Orthorhombic Na3Sr2VO6 from first principles

The starting structure is that of Na3Ca2TaO6 (Fddd), with Ta replaced by V, and Ca replaced by Sr.

VASP relaxed the atoms and the lattice in PBE+U, with PBE PAW potentials (O, Na_pv, V_pv, Sr_sv), a 520 eV cutoff, Gaussian smearing of 0.05 eV, U = 3.25 eV on V d and 4×4×4 k-points along the computed cell's own vectors. r2SCAN was run once at that geometry, with no U, from the same starting spins. The spins are collinear and spin–orbit coupling is left out, so no moment has an orbital part. An atom's moment is the part within a sphere round it, so the atoms' moments needn't add up to the cell's.

Computing times, on virtual CPUs of a shared Intel Xeon server
Method | k-points | Work | Runs | Total CPU time
PBE+U (VASP) | 4×4×4 | 1 cell of 24 atoms, relaxed | 3 | 1.8 h
r2SCAN (VASP) | 4×4×4 | 1 cell of 24 atoms, fixed geometry | 1 | 79 min
A total includes any relaxation, mostly from another method's geometry, and further runs for band edges, spin states, other properties or references, whose cells and meshes can differ.

The PBE+U formation energy is against the pure elements, each relaxed by the same method but with no U on V. It includes the fitted corrections of Wang et al. (2021) that the Materials Project uses: −0.687 eV for each O and −1.700 eV for each V. In a test on known compounds, such values lay typically 0.05 eV per atom from measured enthalpies, and over 0.18 in one case of ten. It doesn't show whether the crystal is stable against other compounds.

The crystal is orthorhombic, Fddd (No. 70, origin choice 1), with a = 6.758 Å, b = 9.690 Å, c = 20.577 Å. These and the sites are of the conventional cell, and the computed one has 24 atoms.

Element | Site | Position | Spin moment in PBE+U (μB) | Spin moment in r2SCAN (μB)
O | 16f | 0, 0.2998, 0 | 0.00 | 0.00
O | 32h | 0.2930, 0.0047, 0.0674 | 0.00 | 0.00
Na | 8a | 0, 0, 0 | 0.00 | 0.00
Na | 16g | 0, 0, 0.1723 | 0.00 | 0.00
V | 8b | 0, 0, 1/2 | 0.00 | 0.00
Sr | 16g | 0, 0, 0.3316 | 0.00 | 0.00

Net spin moment of the 24-atom cell: PBE+U gives 0.00 μB, r2SCAN gives 0.00 μB
Formation energy: PBE+U gives −2.423 eV/atom
Volume: PBE+U gives 14.04 Å³ per atom

In PBE+U the state given has no atom with a moment of 0.1 μB or more, and a gap at the computed k-points. Its spins started with sizes of 3 μB on V. The crystal was first relaxed from a start with parallel spins, and one other pattern of signs was then tried at that geometry. That ended with much the same moments as the first. An order that wasn't tried may lie lower. The relaxation kept the symmetry of the atoms and their starting spins. Any distortions of under 0.02 Å were then averaged out.